Relaxed structures: InVO4

In InVO4, a fraction x of the In atoms was replaced by Al. Every composition used one cell of 12 atoms with 2 of these sites, and the atoms and the lattice relaxed.

InVO4 (Cmcm), relaxed in GAM (VASP):
{"group": "Cmcm", "cell": {"a": 5.814, "b": 8.703, "c": 6.771}, "sites": [["In", "4a", 0, 0, 0], ["O", "8f", 0, 0.2473, 0.5499], ["O", "8g", 0.2421, 0.0275, 0.25], ["V", "4c", 0, 0.3586, 0.75]]}

InVO4 (Cmcm), relaxed in LDA+U (SIESTA):
{"group": "Cmcm", "cell": {"a": 5.73, "b": 8.394, "c": 6.593}, "sites": [["In", "4a", 0, 0, 0], ["O", "8f", 0, 0.2515, 0.5411], ["O", "8g", 0.2429, 0.0191, 0.25], ["V", "4c", 0, 0.3633, 0.75]]}

AlInV2O8 (C2/m), relaxed in PBEsol (VASP):
{"group": "C2/m", "cell": {"a": 8.299, "b": 5.594, "c": 6.277, "beta": 90.19}, "sites": [["Al", "2c", 0, 0, 0.5], ["In", "2a", 0, 0, 0], ["O", "4i", 0.2244, 0, 0.4593], ["O", "4i", 0.2419, 0.5, 0.9652], ["O", "8j", 0.0235, 0.2343, 0.7229], ["V", "4i", 0.1413, 0.5, 0.7352]]}

AlInV2O8 (C2/m), relaxed in GAM (VASP):
{"group": "C2/m", "cell": {"a": 8.43, "b": 5.652, "c": 6.383, "beta": 90.02}, "sites": [["Al", "2c", 0, 0, 0.5], ["In", "2a", 0, 0, 0], ["O", "4i", 0.223, 0, 0.4557], ["O", "4i", 0.2416, 0.5, 0.9598], ["O", "8j", 0.0258, 0.233, 0.7221], ["V", "4i", 0.1425, 0.5, 0.734]]}

AlInV2O8 (C2/m), relaxed in LDA+U (SIESTA):
{"group": "C2/m", "cell": {"a": 8.151, "b": 5.581, "c": 6.212, "beta": 90.09}, "sites": [["Al", "2c", 0, 0, 0.5], ["In", "2a", 0, 0, 0], ["O", "4i", 0.2275, 0, 0.5344], ["O", "4i", 0.2379, 0.5, 0.0312], ["O", "8j", 0.0182, 0.2341, 0.2775], ["V", "4i", 0.1378, 0.5, 0.2654]]}

AlVO4 (Cmcm), relaxed in GAM (VASP):
{"group": "Cmcm", "cell": {"a": 5.553, "b": 8.194, "c": 5.919}, "sites": [["Al", "4a", 0, 0, 0], ["O", "8f", 0, 0.2323, 0.5298], ["O", "8g", 0.2268, 0.0218, 0.25], ["V", "4c", 0, 0.3565, 0.75]]}

AlVO4 (Cmcm), relaxed in LDA+U (SIESTA):
{"group": "Cmcm", "cell": {"a": 5.484, "b": 7.939, "c": 5.763}, "sites": [["Al", "4a", 0, 0, 0], ["O", "8f", 0, 0.2362, 0.5201], ["O", "8g", 0.2279, 0.0149, 0.25], ["V", "4c", 0, 0.3612, 0.75]]}
